Relaxed structures: CdGeP2

In CdGeP2, every Cd atom was replaced by Sn or Pb. Each began in the structure of CdGeP2, and the atoms and the lattice relaxed within its symmetry.

CdGeP2 (I-42d), relaxed in r2SCAN-L (VASP):
{"group": "I-42d", "cell": {"a": 5.787, "c": 10.844}, "sites": [["Cd", "4a", 0, 0, 0], ["Ge", "4b", 0, 0, 0.5], ["P", "8d", 0.2157, 0.75, 0.625]]}

CdGeP2 (I-42d), relaxed in optB88-vdW (SIESTA):
{"group": "I-42d", "cell": {"a": 5.843, "c": 11.081}, "sites": [["Cd", "4a", 0, 0, 0], ["Ge", "4b", 0, 0, 0.5], ["P", "8d", 0.2214, 0.75, 0.625]]}

SnGeP2 (I-42d), unstable to distortion according to a learned potential, relaxed in r2SCAN (VASP):
{"group": "I-42d", "cell": {"a": 6.596, "c": 8.354}, "sites": [["Ge", "4b", 0, 0, 0.5], ["P", "8d", 0.1961, 0.75, 0.625], ["Sn", "4a", 0, 0, 0]]}

SnGeP2 (I-42d), unstable to distortion according to a learned potential, relaxed in r2SCAN-L (VASP):
{"group": "I-42d", "cell": {"a": 6.635, "c": 8.311}, "sites": [["Ge", "4b", 0, 0, 0.5], ["P", "8d", 0.1949, 0.75, 0.625], ["Sn", "4a", 0, 0, 0]]}

SnGeP2 (I-42d), unstable to distortion according to a learned potential, relaxed in optB88-vdW (SIESTA):
{"group": "I-42d", "cell": {"a": 6.78, "c": 8.409}, "sites": [["Ge", "4b", 0, 0, 0.5], ["P", "8d", 0.1962, 0.75, 0.625], ["Sn", "4a", 0, 0, 0]]}

PbGeP2 (I-42d), unstable to distortion according to a learned potential, relaxed in r2SCAN (VASP):
{"group": "I-42d", "cell": {"a": 6.773, "c": 8.341}, "sites": [["Ge", "4b", 0, 0, 0.5], ["P", "8d", 0.1772, 0.75, 0.625], ["Pb", "4a", 0, 0, 0]]}

PbGeP2 (I-42d), unstable to distortion according to a learned potential, relaxed in PBEsol (VASP):
{"group": "I-42d", "cell": {"a": 6.785, "c": 7.97}, "sites": [["Ge", "4b", 0, 0, 0.5], ["P", "8d", 0.1816, 0.75, 0.625], ["Pb", "4a", 0, 0, 0]]}

PbGeP2 (I-42d), unstable to distortion according to a learned potential, relaxed in r2SCAN-L (VASP):
{"group": "I-42d", "cell": {"a": 6.8, "c": 8.269}, "sites": [["Ge", "4b", 0, 0, 0.5], ["P", "8d", 0.1774, 0.75, 0.625], ["Pb", "4a", 0, 0, 0]]}

PbGeP2 (I-42d), unstable to distortion according to a learned potential, relaxed in optB88-vdW (SIESTA):
{"group": "I-42d", "cell": {"a": 6.913, "c": 8.403}, "sites": [["Ge", "4b", 0, 0, 0.5], ["P", "8d", 0.1815, 0.75, 0.625], ["Pb", "4a", 0, 0, 0]]}

PbGeP2 (I-42d), held on the lattice of CdGeP2, relaxed in r2SCAN (VASP):
{"group": "I-42d", "cell": {"a": 5.761, "c": 10.832}, "sites": [["Ge", "4b", 0, 0, 0.5], ["P", "8d", 0.1808, 0.75, 0.625], ["Pb", "4a", 0, 0, 0]]}

PbGeP2 (I-42d), held on the lattice of CdGeP2, relaxed in PBEsol (VASP):
{"group": "I-42d", "cell": {"a": 5.718, "c": 10.844}, "sites": [["Ge", "4b", 0, 0, 0.5], ["P", "8d", 0.1848, 0.75, 0.625], ["Pb", "4a", 0, 0, 0]]}

PbGeP2 (I-42d), held on the lattice of CdGeP2, relaxed in r2SCAN-L (VASP):
{"group": "I-42d", "cell": {"a": 5.787, "c": 10.844}, "sites": [["Ge", "4b", 0, 0, 0.5], ["P", "8d", 0.1804, 0.75, 0.625], ["Pb", "4a", 0, 0, 0]]}

PbGeP2 (I-42d), held on the lattice of CdGeP2, relaxed in optB88-vdW (SIESTA):
{"group": "I-42d", "cell": {"a": 5.843, "c": 11.081}, "sites": [["Ge", "4b", 0, 0, 0.5], ["P", "8d", 0.1849, 0.75, 0.625], ["Pb", "4a", 0, 0, 0]]}
